Trigonal AuAgNi6In4 from first principles

This crystal was derived from AuAgCu6In4 (P3m1; itself made from Cu2In by substitution) by replacing Cu by Ni.

r2SCAN: meta-GGA DFT (VASP), gave the structure
MACE-MPA-0: machine-learned potential, relaxed for itself

Computing times, on virtual CPUs of a shared Intel Xeon server
Method | k-points | One run
r2SCAN (VASP) | 9×9×3 | 3.7 min on 12 CPUs
MACE-MPA-0 | n/a | under 1 s on 1 CPU
One run is the wall time to compute the 12-atom cell from scratch, at fixed geometry with those k-points, plus any analysis of its bands, orbitals and charges, which differs between methods.

A machine-learned potential finds that this structure, once disturbed, distorts and gains at least 14 meV per atom. The properties listed below are for a state with no moment on Ni. Optical values are for the mean permittivity over polarisations, from direct transitions, broadened by 0.1 eV or more, and lack excitons, local fields and phonons. They have a k-mesh of their own (12×12×4), which can leave them a few per cent off. Free electrons have Gaussian fillings of 0.2 eV here, and an assumed damping of 0.1 eV. In tests on known metals, the reflectance of orange or red light was typically 5 points off, but up to 30 in coloured ones such as copper and gold. In tests on known crystals, the index and extinction at 193 nm were typically 0.1 off, and at times 0.6. The density of states is a broadened average over interpolated bands, and can be 20% or more from the value at the Fermi level itself.

Property | Method and value
Formation energy (eV/atom) | r2SCAN gives −0.007, MACE-MPA-0 gives −0.001
Volume per atom (Å³) | r2SCAN gives 14.99, MACE-MPA-0 gives 15.39
Reflectance at 589 nm (%) | r2SCAN gives 50.5
Refractive index at 589 nm | r2SCAN gives 2.27
Extinction coefficient at 193 nm | r2SCAN gives 2.05
Density of states within 0.4 eV of E_F (states/eV per atom) | r2SCAN gives 0.56

It has no band gap in r2SCAN, and the states at the Fermi level are mainly Ni d.

At 0 K, MACE-MPA-0 finds it unstable against strain.

The crystal is trigonal (P3m1). Its primitive cell in fractional coordinates:
a, b, c = 4.32, 4.32, 11.131 Å; α, β, γ = 90°, 90°, 120°
Ni 0.3333 0.6667 0.0212
Ni 0.3333 0.6667 0.2482
Ni 0 0 0.1608
Ni 0.6667 0.3333 0.3394
Ni 0.3333 0.6667 0.4711
Ni 0.3333 0.6667 0.7527
Ag 0.6667 0.3333 0.8304
In 0 0 0.3885
In 0.6667 0.3333 0.1116
In 0 0 0.9296
In 0.6667 0.3333 0.5717
Au 0 0 0.6749